Relaxed structures: C10H7N3

In C10H7N3, every N atom was replaced by P, As or Sb. Each began in the structure of C10H7N3, and the atoms and the lattice relaxed within its symmetry.

C10H7N3 (P-1), relaxed in HSE06+D3 (VASP):
{"group": "P-1", "cell": {"a": 6.567, "b": 7.086, "c": 9.365, "alpha": 96.37, "beta": 104.63, "gamma": 98.51}, "sites": [["C", "2i", 0.1094, 0.1231, 0.2282], ["C", "2i", 0.1613, 0.1403, 0.3806], ["C", "2i", 0.1994, 0.6483, 0.3806], ["C", "2i", 0.2707, 0.1694, 0.157], ["C", "2i", 0.2892, 0.671, 0.1416], ["C", "2i", 0.3537, 0.7007, 0.2996], ["C", "2i", 0.3749, 0.2055, 0.4666], ["C", "2i", 0.4369, 0.2288, 0.6234], ["C", "2i", 0.4625, 0.7443, 0.6051], ["C", "2i", 0.4801, 0.233, 0.2376], ["H", "2i", 0.0379, 0.111, 0.4371], ["H", "2i", 0.0469, 0.4754, 0.8028], ["H", "2i", 0.0556, 0.9207, 0.8374], ["H", "2i", 0.0932, 0.499, 0.6335], ["H", "2i", 0.2284, 0.1583, 0.0364], ["H", "2i", 0.3183, 0.1943, 0.6832], ["H", "2i", 0.3974, 0.7296, 0.8183], ["N", "2i", 0.0068, 0.4237, 0.6923], ["N", "2i", 0.2317, 0.6423, 0.0126], ["N", "2i", 0.2564, 0.6716, 0.5279]]}

C10H7N3 (P-1), relaxed in r2SCAN+rVV10 (our DFT code):
{"group": "P-1", "cell": {"a": 6.592, "b": 6.811, "c": 9.38, "alpha": 96.53, "beta": 104.6, "gamma": 97.83}, "sites": [["C", "2i", 0.1145, 0.1246, 0.2295], ["C", "2i", 0.1663, 0.1408, 0.3821], ["C", "2i", 0.1967, 0.6511, 0.3799], ["C", "2i", 0.2749, 0.1715, 0.1581], ["C", "2i", 0.2851, 0.6735, 0.1412], ["C", "2i", 0.3505, 0.7032, 0.2986], ["C", "2i", 0.3789, 0.2054, 0.4679], ["C", "2i", 0.4403, 0.2269, 0.6245], ["C", "2i", 0.4589, 0.7442, 0.6042], ["C", "2i", 0.4839, 0.2345, 0.2387], ["H", "2i", 0.0436, 0.1115, 0.4388], ["H", "2i", 0.0483, 0.473, 0.8034], ["H", "2i", 0.0498, 0.9185, 0.8359], ["H", "2i", 0.0952, 0.4967, 0.634], ["H", "2i", 0.2327, 0.1611, 0.0377], ["H", "2i", 0.322, 0.1919, 0.684], ["H", "2i", 0.3939, 0.7274, 0.817], ["N", "2i", 0.0094, 0.4187, 0.693], ["N", "2i", 0.2258, 0.6438, 0.0123], ["N", "2i", 0.253, 0.6731, 0.5274]]}

C10H7As3 (P-1), relaxed in rVV10 (our DFT code):
{"group": "P-1", "cell": {"a": 7.212, "b": 7.26, "c": 11.021, "alpha": 72.7, "beta": 82.05, "gamma": 70.74}, "sites": [["As", "2i", 0.2491, 0.4517, 0.023], ["As", "2i", 0.307, 0.7645, 0.4666], ["As", "2i", 0.3342, 0.863, 0.156], ["C", "2i", 0.1456, 0.1779, 0.7507], ["C", "2i", 0.1651, 0.2682, 0.6225], ["C", "2i", 0.1774, 0.9662, 0.795], ["C", "2i", 0.2131, 0.1525, 0.5313], ["C", "2i", 0.2254, 0.2547, 0.4005], ["C", "2i", 0.2261, 0.8498, 0.7093], ["C", "2i", 0.2434, 0.9386, 0.577], ["C", "2i", 0.2591, 0.2992, 0.1731], ["C", "2i", 0.262, 0.1683, 0.2978], ["C", "2i", 0.301, 0.9564, 0.3117], ["H", "2i", 0.1054, 0.2694, 0.8184], ["H", "2i", 0.144, 0.4306, 0.5881], ["H", "2i", 0.1635, 0.8962, 0.8968], ["H", "2i", 0.2022, 0.4175, 0.377], ["H", "2i", 0.2509, 0.6863, 0.7437], ["H", "2i", 0.4102, 0.6367, 0.2299], ["H", "2i", 0.4552, 0.1237, 0.8798]]}

C10H7As3 (P-1), relaxed in r2SCAN+D3(BJ) (our DFT code):
{"group": "P-1", "cell": {"a": 7.204, "b": 7.273, "c": 10.998, "alpha": 72.87, "beta": 82.63, "gamma": 71.7}, "sites": [["As", "2i", 0.2559, 0.4479, 0.0237], ["As", "2i", 0.3067, 0.7737, 0.4644], ["As", "2i", 0.3385, 0.8663, 0.158], ["C", "2i", 0.142, 0.1818, 0.7453], ["C", "2i", 0.1627, 0.2709, 0.6179], ["C", "2i", 0.1729, 0.9726, 0.7894], ["C", "2i", 0.2113, 0.1563, 0.5276], ["C", "2i", 0.2221, 0.8573, 0.7045], ["C", "2i", 0.2254, 0.257, 0.3976], ["C", "2i", 0.241, 0.9448, 0.5729], ["C", "2i", 0.2625, 0.2988, 0.1717], ["C", "2i", 0.2638, 0.1701, 0.2961], ["C", "2i", 0.3033, 0.96, 0.3109], ["H", "2i", 0.102, 0.2721, 0.8126], ["H", "2i", 0.1425, 0.4314, 0.5835], ["H", "2i", 0.1575, 0.9035, 0.8904], ["H", "2i", 0.2025, 0.4179, 0.3739], ["H", "2i", 0.2458, 0.696, 0.7388], ["H", "2i", 0.4191, 0.6462, 0.2303], ["H", "2i", 0.4588, 0.1087, 0.8792]]}

C10H7As3 (P-1), relaxed in r2SCAN+rVV10 (our DFT code):
{"group": "P-1", "cell": {"a": 7.156, "b": 7.269, "c": 11.013, "alpha": 72.79, "beta": 82.69, "gamma": 72.03}, "sites": [["As", "2i", 0.2566, 0.4486, 0.0224], ["As", "2i", 0.3074, 0.7751, 0.464], ["As", "2i", 0.3379, 0.8673, 0.1578], ["C", "2i", 0.1416, 0.1835, 0.7436], ["C", "2i", 0.1621, 0.2727, 0.6162], ["C", "2i", 0.1733, 0.974, 0.7882], ["C", "2i", 0.2111, 0.1579, 0.5262], ["C", "2i", 0.2229, 0.8587, 0.7035], ["C", "2i", 0.2251, 0.2585, 0.3961], ["C", "2i", 0.2413, 0.9464, 0.5719], ["C", "2i", 0.2628, 0.2997, 0.1706], ["C", "2i", 0.2638, 0.1713, 0.295], ["C", "2i", 0.3034, 0.9611, 0.3102], ["H", "2i", 0.1011, 0.2741, 0.8107], ["H", "2i", 0.1416, 0.4334, 0.5814], ["H", "2i", 0.1581, 0.9049, 0.8893], ["H", "2i", 0.2021, 0.4197, 0.3721], ["H", "2i", 0.2474, 0.697, 0.7381], ["H", "2i", 0.4186, 0.647, 0.2303], ["H", "2i", 0.4578, 0.107, 0.88]]}

C10H7Sb3 (P-1), relaxed in r2SCAN+D3(BJ) (our DFT code):
{"group": "P-1", "cell": {"a": 7.751, "b": 7.967, "c": 10.593, "alpha": 105.22, "beta": 105.3, "gamma": 93.62}, "sites": [["C", "2i", 0.1479, 0.047, 0.1941], ["C", "2i", 0.2018, 0.1663, 0.3216], ["C", "2i", 0.2405, 0.6784, 0.3732], ["C", "2i", 0.2743, 0.9531, 0.1429], ["C", "2i", 0.3839, 0.1983, 0.4059], ["C", "2i", 0.4101, 0.6273, 0.3596], ["C", "2i", 0.4118, 0.5127, 0.2344], ["C", "2i", 0.4235, 0.3178, 0.5377], ["C", "2i", 0.4523, 0.9823, 0.2217], ["C", "2i", 0.4885, 0.8962, 0.6477], ["H", "2i", 0.0078, 0.0249, 0.1331], ["H", "2i", 0.0197, 0.6609, 0.1011], ["H", "2i", 0.1045, 0.2385, 0.3613], ["H", "2i", 0.1261, 0.3016, 0.7156], ["H", "2i", 0.2321, 0.8574, 0.0427], ["H", "2i", 0.3097, 0.3745, 0.5642], ["H", "2i", 0.4506, 0.0911, 0.8178], ["Sb", "2i", 0.0022, 0.4528, 0.7861], ["Sb", "2i", 0.2148, 0.8587, 0.5397], ["Sb", "2i", 0.4205, 0.36, 0.0675]]}

C10H7Sb3 (P-1), relaxed in r2SCAN+rVV10 (our DFT code):
{"group": "P-1", "cell": {"a": 7.751, "b": 7.935, "c": 10.552, "alpha": 104.88, "beta": 105.23, "gamma": 93.68}, "sites": [["C", "2i", 0.1484, 0.0467, 0.1938], ["C", "2i", 0.202, 0.1661, 0.3213], ["C", "2i", 0.2406, 0.6786, 0.3732], ["C", "2i", 0.275, 0.9529, 0.1426], ["C", "2i", 0.384, 0.1982, 0.4057], ["C", "2i", 0.4102, 0.6274, 0.3597], ["C", "2i", 0.4119, 0.5128, 0.2344], ["C", "2i", 0.4234, 0.3178, 0.5376], ["C", "2i", 0.453, 0.9821, 0.2217], ["C", "2i", 0.4883, 0.8964, 0.6477], ["H", "2i", 0.0081, 0.0245, 0.1326], ["H", "2i", 0.0204, 0.6613, 0.1], ["H", "2i", 0.1044, 0.2384, 0.3609], ["H", "2i", 0.126, 0.3007, 0.7159], ["H", "2i", 0.2331, 0.8573, 0.0422], ["H", "2i", 0.3093, 0.3745, 0.5641], ["H", "2i", 0.4496, 0.0913, 0.8178], ["Sb", "2i", 0.0019, 0.4528, 0.786], ["Sb", "2i", 0.2147, 0.859, 0.5398], ["Sb", "2i", 0.4205, 0.3598, 0.0672]]}
